Computed properties of CuCd2GaTe4 (Cm)

This crystal was built from CuCd2GaSe4 (Cm; itself made from CdMnTe2 by substitution) by replacing Se by Te.

How was it computed?
The geometry is from PBE (GPAW, 550 eV cutoff) under symmetry constraints. Values from the machine-learned potential MACE-MPA-0 follow a separate relaxation.

Computing times, on virtual CPUs of a shared server
Method | k-points | One run
PBE (GPAW) | 10×10×5 | 6.2 min on 8 CPUs
MACE-MPA-0 | n/a | under 1 s on 1 CPU
One run is the wall time to compute the 8-atom cell from scratch, at fixed geometry with those k-points, plus any analysis of its bands, orbitals and charges, which differs between methods.

Where are the atoms?
{"space_group": "Cm (No. 8)", "abc_angstrom": [14.977, 4.485, 7.737], "angles": [90, 99.88, 90], "sites": [["Cu", "2a", 0.2508, 0, 0.7604], ["Ga", "2a", 0.7523, 0, 0.2382], ["Te", "2a", 0.8045, 0, 0.9233], ["Te", "2a", 0.0741, 0, 0.6907], ["Te", "2a", 0.3036, 0, 0.4445], ["Te", "2a", 0.5704, 0, 0.1917], ["Cd", "2a", 0.9962, 0, 0.9919], ["Cd", "2a", 0.498, 0, 0.5092]]}

Cd has 4 Te at 2.78 to 2.87 Å; Ga has 4 Te at 2.68 to 2.78 Å; Cu has 4 Te at 2.61 to 2.69 Å.

What is known of its stability?
At 0 K, MACE-MPA-0 finds no imaginary vibration in a supercell of 64 atoms.

What does the calculation predict?
Property | PBE | MACE-MPA-0
Formation energy (eV/atom) | −0.338 | −0.360
Volume per atom (Å³) | 32.00 | 32.59
Bulk modulus (GPa) | n/a | 38

It has no band gap in PBE. Local-orbital WC in the program SIESTA disagrees on the formation energy, giving −0.207 eV/atom.